Relaxed structures: ZrTiS2Se2

The amount of As in ZrTiS2Se2 was varied, by putting it in place of one Se atom (next to 3 Ti) in cells of 24 and 12 atoms. In each cell the atoms and the lattice relaxed.

ZrTiS2Se2 (P3m1), relaxed in PBE+D3(BJ):
{"group": "P3m1", "cell": {"a": 3.563, "c": 11.59}, "sites": [["S", "1b", "1/3", "2/3", 0.1242], ["S", "1c", "2/3", "1/3", 0.3616], ["Se", "1b", "1/3", "2/3", 0.6351], ["Se", "1c", "2/3", "1/3", 0.8775], ["Ti", "1a", 0, 0, 0.0132], ["Zr", "1a", 0, 0, 0.4884]]}

As substituting for Se (next to 3 Ti) in ZrTiS2Se2 (P3m1), 12.5% As, spin-polarized, relaxed in PBE+D3(BJ):
{"group": "P3m1", "cell": {"a": 7.119, "c": 11.44}, "sites": [["As", "1a", 0, 0, 0.8702], ["S", "1a", 0, 0, 0.361], ["S", "1b", "1/3", "2/3", 0.1239], ["S", "3d", 0.3341, 0.1671, 0.1237], ["S", "3d", 0.5012, 0.0024, 0.3621], ["Se", "1b", "1/3", "2/3", 0.6376], ["Se", "3d", 0.3299, 0.1649, 0.6398], ["Se", "3d", 0.5006, 0.0012, 0.8742], ["Ti", "1c", "2/3", "1/3", 0.011], ["Ti", "3d", 0.1658, 0.3316, 0.0119], ["Zr", "1c", "2/3", "1/3", 0.4931], ["Zr", "3d", 0.1667, 0.3334, 0.4893]]}

As substituting for Se (next to 3 Ti) in ZrTiS2Se2 (P3m1), 12.5% As, spin-polarized, relaxed in r2SCAN+rVV10:
{"group": "P3m1", "cell": {"a": 7.238, "c": 11.719}, "sites": [["As", "1a", 0, 0, 0.8808], ["S", "1a", 0, 0, 0.3665], ["S", "1b", "1/3", "2/3", 0.1195], ["S", "3d", 0.334, 0.167, 0.1185], ["S", "3d", 0.501, 0.0019, 0.3674], ["Se", "1b", "1/3", "2/3", 0.6312], ["Se", "3d", 0.3309, 0.1654, 0.633], ["Se", "3d", 0.5006, 0.0013, 0.8801], ["Ti", "1c", "2/3", "1/3", 0.0102], ["Ti", "3d", 0.1664, 0.3328, 0.0112], ["Zr", "1c", "2/3", "1/3", 0.4926], ["Zr", "3d", 0.1667, 0.3335, 0.4895]]}

As substituting for Se (next to 3 Ti) in ZrTiS2Se2 (P3m1), 25% As, relaxed in PBE+D3(BJ):
12
Lattice="1.7717 3.0687 0 -3.5434 0 0 0 0 22.8879" pbc="T T T"
Ti 0 0 0.187
S -1.772 1.023 1.486
S 0 2.046 4.216
Zr 0 0 5.686
Se -1.772 1.023 7.424
As 0 2.046 9.861
Ti 0 0 11.526
S -1.772 1.023 12.786
S 0 2.046 15.516
Zr 0 0 16.995
Se -1.772 1.023 18.703
Se 0 2.046 21.498

As substituting for Se (next to 3 Ti) in ZrTiS2Se2 (P3m1), 25% As, relaxed in r2SCAN+rVV10:
12
Lattice="1.8039 3.1245 0 -3.6079 0 0 0 0 23.4828" pbc="T T T"
Ti 0 0 0.19
S -1.804 1.041 1.464
S 0 2.083 4.402
Zr 0 0 5.846
Se -1.804 1.041 7.532
As 0 2.083 10.212
Ti 0 0 11.819
S -1.804 1.041 13.05
S 0 2.083 15.98
Zr 0 0 17.428
Se -1.804 1.041 19.098
Se 0 2.083 22.134
